Relaxed structures: CH4N2Se

Shear strain was applied to CH4N2Se between [100] and [001]. The strain is the decrease of the right angle between them, in hundredths of a radian. Indices refer to the conventional cell of the ordered crystal (Pmc21). Only the atoms relaxed in the strained cells.

CH4N2Se (Pmc21), relaxed in rVV10 (VASP) (doubtful: two programs disagree under rVV10):
{"group": "Pmc2_1", "cell": {"a": 8.769, "b": 5.673, "c": 7.496}, "sites": [["C", "2a", 0, 0.0385, 0.0803], ["C", "2b", 0.5, 0.386, 0.8937], ["H", "4c", 0.1303, 0.2481, 0.6461], ["H", "4c", 0.2341, 0.0035, 0.082], ["H", "4c", 0.2664, 0.4245, 0.8924], ["H", "4c", 0.3701, 0.3584, 0.2741], ["N", "4c", 0.1311, 0.0762, 0.6056], ["N", "4c", 0.3685, 0.4864, 0.8446], ["Se", "2a", 0, 0.3592, 0.0065], ["Se", "2b", 0.5, 0.1045, 0.0315]]}

CH4N2Se (Pmc21), relaxed in LDA (our DFT code):
{"group": "Pmc2_1", "cell": {"a": 8.5, "b": 5.534, "c": 7.33}, "sites": [["C", "2a", 0, 0.0219, 0.0777], ["C", "2b", 0.5, 0.3778, 0.9001], ["H", "4c", 0.132, 0.2742, 0.6366], ["H", "4c", 0.2413, 0.0101, 0.5806], ["H", "4c", 0.2591, 0.4132, 0.8983], ["H", "4c", 0.3689, 0.3696, 0.2679], ["N", "4c", 0.1337, 0.0945, 0.5999], ["N", "4c", 0.3657, 0.4747, 0.8468], ["Se", "2a", 0, 0.348, 0.0117], ["Se", "2b", 0.5, 0.107, 0.0523]]}

CH4N2Se (Pmc21), +1.8% shear strain between [100] and [001], relaxed in HSE06+D3 (VASP) (doubtful: two programs disagree under rVV10):
{"group": "Pc", "cell": {"a": 8.741, "b": 5.698, "c": 7.728, "beta": 91.03}, "sites": [["C", "2a", 0.5011, 0.3858, 0.5993], ["C", "2a", 0.9988, 0.0435, 0.4255], ["H", "2a", 0.1273, 0.2363, 0.8562], ["H", "2a", 0.2313, 0.0106, 0.4207], ["H", "2a", 0.2691, 0.4195, 0.6035], ["H", "2a", 0.3733, 0.3727, 0.2247], ["H", "2a", 0.6315, 0.3712, 0.2253], ["H", "2a", 0.7332, 0.422, 0.6047], ["H", "2a", 0.7662, 0.0087, 0.4219], ["H", "2a", 0.8687, 0.2383, 0.8587], ["N", "2a", 0.1286, 0.0686, 0.8992], ["N", "2a", 0.3712, 0.4808, 0.6494], ["N", "2a", 0.6321, 0.4821, 0.6504], ["N", "2a", 0.8684, 0.0696, 0.8996], ["Se", "2a", 0.4998, 0.1191, 0.4589], ["Se", "2a", 0.9994, 0.3549, 0.5002]]}

CH4N2Se (Pmc21), +1.8% shear strain between [100] and [001], relaxed in rVV10 (VASP) (doubtful: two programs disagree under rVV10):
{"group": "Pc", "cell": {"a": 8.769, "b": 5.67, "c": 7.497, "beta": 91.03}, "sites": [["C", "2a", 0.5011, 0.3892, 0.6068], ["C", "2a", 0.9988, 0.0399, 0.42], ["H", "2a", 0.1285, 0.2451, 0.8513], ["H", "2a", 0.233, 0.0058, 0.4181], ["H", "2a", 0.2674, 0.4261, 0.6073], ["H", "2a", 0.3721, 0.3547, 0.2244], ["H", "2a", 0.632, 0.353, 0.225], ["H", "2a", 0.7346, 0.429, 0.6086], ["H", "2a", 0.7649, 0.0038, 0.4188], ["H", "2a", 0.8679, 0.2472, 0.8535], ["N", "2a", 0.1297, 0.0741, 0.8942], ["N", "2a", 0.37, 0.4897, 0.6543], ["N", "2a", 0.633, 0.4912, 0.6555], ["N", "2a", 0.8675, 0.0751, 0.8939], ["Se", "2a", 0.5001, 0.105, 0.4718], ["Se", "2a", 0.9993, 0.3603, 0.495]]}

CH4N2Se (Pmc21), +1.8% shear strain between [100] and [001], relaxed in r2SCAN+D3(BJ) (our DFT code) (doubtful: two programs disagree under rVV10):
{"group": "Pc", "cell": {"a": 8.714, "b": 5.662, "c": 7.552, "beta": 91.03}, "sites": [["C", "2a", 0.5011, 0.3868, 0.6067], ["C", "2a", 0.9988, 0.0393, 0.419], ["H", "2a", 0.1278, 0.2447, 0.8525], ["H", "2a", 0.2323, 0.0054, 0.4174], ["H", "2a", 0.2682, 0.4227, 0.6079], ["H", "2a", 0.3727, 0.3616, 0.2261], ["H", "2a", 0.6315, 0.3597, 0.2265], ["H", "2a", 0.7339, 0.4259, 0.6089], ["H", "2a", 0.7655, 0.0036, 0.4176], ["H", "2a", 0.8686, 0.2465, 0.8542], ["N", "2a", 0.1294, 0.0745, 0.8939], ["N", "2a", 0.3704, 0.4852, 0.6555], ["N", "2a", 0.6328, 0.4869, 0.6563], ["N", "2a", 0.8678, 0.0752, 0.8931], ["Se", "2a", 0.5001, 0.1104, 0.4714], ["Se", "2a", 0.9993, 0.3548, 0.4913]]}

CH4N2Se (Pmc21), +1.8% shear strain between [100] and [001], relaxed in LDA (our DFT code):
{"group": "Pc", "cell": {"a": 8.491, "b": 5.525, "c": 7.347, "beta": 91.03}, "sites": [["C", "2a", 0.501, 0.3779, 0.5999], ["C", "2a", 0.9989, 0.0205, 0.4221], ["H", "2a", 0.1306, 0.2755, 0.8632], ["H", "2a", 0.2405, 0.0106, 0.9193], ["H", "2a", 0.2598, 0.4113, 0.6011], ["H", "2a", 0.3707, 0.3705, 0.2317], ["H", "2a", 0.6333, 0.3684, 0.2325], ["H", "2a", 0.742, 0.4148, 0.6025], ["H", "2a", 0.7575, 0.0122, 0.9196], ["H", "2a", 0.8661, 0.2771, 0.8647], ["N", "2a", 0.1326, 0.0956, 0.9002], ["N", "2a", 0.367, 0.4737, 0.6527], ["N", "2a", 0.6359, 0.4759, 0.6536], ["N", "2a", 0.8649, 0.0965, 0.8997], ["Se", "2a", 0.4999, 0.1069, 0.4479], ["Se", "2a", 0.9992, 0.3472, 0.4877]]}

CH4N2Se (Pmc21), +3.6% shear strain between [100] and [001], relaxed in HSE06+D3 (VASP) (doubtful: two programs disagree under rVV10):
{"group": "Pc", "cell": {"a": 8.742, "b": 5.698, "c": 7.729, "beta": 92.06}, "sites": [["C", "2a", 0.5023, 0.3847, 0.5999], ["C", "2a", 0.9975, 0.0438, 0.4249], ["H", "2a", 0.1251, 0.2345, 0.8533], ["H", "2a", 0.23, 0.0121, 0.4186], ["H", "2a", 0.2702, 0.4174, 0.6032], ["H", "2a", 0.3757, 0.375, 0.2255], ["H", "2a", 0.6338, 0.3721, 0.2268], ["H", "2a", 0.7343, 0.4222, 0.606], ["H", "2a", 0.7651, 0.0078, 0.4226], ["H", "2a", 0.8668, 0.2393, 0.8599], ["N", "2a", 0.127, 0.0676, 0.8979], ["N", "2a", 0.3729, 0.4787, 0.6499], ["N", "2a", 0.6338, 0.4812, 0.652], ["N", "2a", 0.8669, 0.0701, 0.8995], ["Se", "2a", 0.4997, 0.1189, 0.4586], ["Se", "2a", 0.9988, 0.3551, 0.4997]]}

CH4N2Se (Pmc21), +3.6% shear strain between [100] and [001], relaxed in rVV10 (VASP) (doubtful: two programs disagree under rVV10):
{"group": "Pc", "cell": {"a": 8.77, "b": 5.67, "c": 7.498, "beta": 92.06}, "sites": [["C", "2a", 0.5022, 0.3868, 0.6081], ["C", "2a", 0.9977, 0.0414, 0.4184], ["H", "2a", 0.1266, 0.2426, 0.8482], ["H", "2a", 0.2318, 0.0081, 0.416], ["H", "2a", 0.2685, 0.4232, 0.6071], ["H", "2a", 0.3741, 0.3584, 0.226], ["H", "2a", 0.634, 0.3558, 0.2283], ["H", "2a", 0.7355, 0.4283, 0.6107], ["H", "2a", 0.7639, 0.0038, 0.4182], ["H", "2a", 0.8663, 0.2471, 0.8536], ["N", "2a", 0.1283, 0.072, 0.8923], ["N", "2a", 0.3715, 0.4863, 0.6555], ["N", "2a", 0.6346, 0.4886, 0.6585], ["N", "2a", 0.8662, 0.0743, 0.8922], ["Se", "2a", 0.5002, 0.1043, 0.4711], ["Se", "2a", 0.9986, 0.3616, 0.494]]}

CH4N2Se (Pmc21), +3.6% shear strain between [100] and [001], relaxed in r2SCAN+D3(BJ) (our DFT code) (doubtful: two programs disagree under rVV10):
{"group": "Pc", "cell": {"a": 8.715, "b": 5.662, "c": 7.553, "beta": 92.06}, "sites": [["C", "2a", 0.5023, 0.385, 0.6074], ["C", "2a", 0.9976, 0.04, 0.4182], ["H", "2a", 0.1259, 0.2428, 0.8503], ["H", "2a", 0.2311, 0.0071, 0.4161], ["H", "2a", 0.2692, 0.4197, 0.6077], ["H", "2a", 0.3748, 0.3649, 0.2273], ["H", "2a", 0.6336, 0.3612, 0.2284], ["H", "2a", 0.7348, 0.426, 0.6101], ["H", "2a", 0.7644, 0.0031, 0.4174], ["H", "2a", 0.867, 0.2468, 0.8545], ["N", "2a", 0.128, 0.0731, 0.893], ["N", "2a", 0.3719, 0.4821, 0.6563], ["N", "2a", 0.6343, 0.4855, 0.6581], ["N", "2a", 0.8664, 0.075, 0.892], ["Se", "2a", 0.5002, 0.11, 0.4706], ["Se", "2a", 0.9986, 0.3554, 0.4909]]}

CH4N2Se (Pmc21), +3.6% shear strain between [100] and [001], relaxed in LDA (our DFT code):
{"group": "Pc", "cell": {"a": 8.492, "b": 5.525, "c": 7.348, "beta": 92.06}, "sites": [["C", "2a", 0.5021, 0.3801, 0.5993], ["C", "2a", 0.9978, 0.0209, 0.4231], ["H", "2a", 0.1289, 0.2741, 0.8632], ["H", "2a", 0.2395, 0.0095, 0.9207], ["H", "2a", 0.2607, 0.4116, 0.6002], ["H", "2a", 0.3728, 0.3683, 0.2299], ["H", "2a", 0.6354, 0.3643, 0.2311], ["H", "2a", 0.7429, 0.4186, 0.6025], ["H", "2a", 0.7565, 0.0122, 0.92], ["H", "2a", 0.8644, 0.277, 0.865], ["N", "2a", 0.1314, 0.0948, 0.9018], ["N", "2a", 0.3685, 0.4756, 0.651], ["N", "2a", 0.6373, 0.4798, 0.6527], ["N", "2a", 0.8636, 0.0963, 0.8998], ["Se", "2a", 0.4998, 0.107, 0.4493], ["Se", "2a", 0.9984, 0.3475, 0.4889]]}

CH4N2Se (Pmc21), +5.4% shear strain between [100] and [001], relaxed in HSE06+D3 (VASP) (doubtful: two programs disagree under rVV10):
{"group": "Pc", "cell": {"a": 8.744, "b": 5.698, "c": 7.73, "beta": 93.09}, "sites": [["C", "2a", 0.5034, 0.3846, 0.6007], ["C", "2a", 0.9963, 0.0447, 0.4243], ["H", "2a", 0.123, 0.2327, 0.8517], ["H", "2a", 0.2288, 0.0135, 0.4184], ["H", "2a", 0.2713, 0.4162, 0.6033], ["H", "2a", 0.378, 0.3754, 0.2256], ["H", "2a", 0.636, 0.371, 0.2275], ["H", "2a", 0.7353, 0.4238, 0.6071], ["H", "2a", 0.764, 0.0078, 0.4218], ["H", "2a", 0.8651, 0.2388, 0.8592], ["N", "2a", 0.1256, 0.0664, 0.8977], ["N", "2a", 0.3744, 0.478, 0.6502], ["N", "2a", 0.6354, 0.4821, 0.6531], ["N", "2a", 0.8655, 0.0694, 0.8981], ["Se", "2a", 0.4996, 0.1182, 0.4599], ["Se", "2a", 0.9982, 0.3558, 0.4997]]}

CH4N2Se (Pmc21), +5.4% shear strain between [100] and [001], relaxed in rVV10 (VASP) (doubtful: two programs disagree under rVV10):
{"group": "Pc", "cell": {"a": 8.772, "b": 5.67, "c": 7.5, "beta": 93.09}, "sites": [["C", "2a", 0.5033, 0.3868, 0.6077], ["C", "2a", 0.9965, 0.0412, 0.419], ["H", "2a", 0.1247, 0.2416, 0.8476], ["H", "2a", 0.2307, 0.0089, 0.4164], ["H", "2a", 0.2695, 0.4211, 0.6067], ["H", "2a", 0.3761, 0.3595, 0.2256], ["H", "2a", 0.636, 0.3545, 0.2278], ["H", "2a", 0.7365, 0.4302, 0.6106], ["H", "2a", 0.7628, 0.0029, 0.4184], ["H", "2a", 0.8646, 0.2479, 0.8543], ["N", "2a", 0.1269, 0.0719, 0.8934], ["N", "2a", 0.373, 0.4852, 0.6549], ["N", "2a", 0.6361, 0.4898, 0.6582], ["N", "2a", 0.8648, 0.0748, 0.8922], ["Se", "2a", 0.5003, 0.1041, 0.4708], ["Se", "2a", 0.998, 0.3614, 0.4947]]}

CH4N2Se (Pmc21), +5.4% shear strain between [100] and [001], relaxed in r2SCAN+D3(BJ) (our DFT code) (doubtful: two programs disagree under rVV10):
{"group": "Pc", "cell": {"a": 8.716, "b": 5.662, "c": 7.555, "beta": 93.09}, "sites": [["C", "2a", 0.5034, 0.3853, 0.6069], ["C", "2a", 0.9964, 0.04, 0.4189], ["H", "2a", 0.124, 0.2417, 0.8499], ["H", "2a", 0.23, 0.0081, 0.4167], ["H", "2a", 0.2702, 0.418, 0.6072], ["H", "2a", 0.3769, 0.3655, 0.2266], ["H", "2a", 0.6356, 0.3596, 0.2278], ["H", "2a", 0.7358, 0.428, 0.61], ["H", "2a", 0.7633, 0.0024, 0.4175], ["H", "2a", 0.8653, 0.2473, 0.8551], ["N", "2a", 0.1266, 0.0728, 0.8942], ["N", "2a", 0.3734, 0.4815, 0.6555], ["N", "2a", 0.6358, 0.487, 0.6578], ["N", "2a", 0.865, 0.0753, 0.892], ["Se", "2a", 0.5003, 0.1099, 0.4705], ["Se", "2a", 0.9979, 0.3554, 0.4917]]}
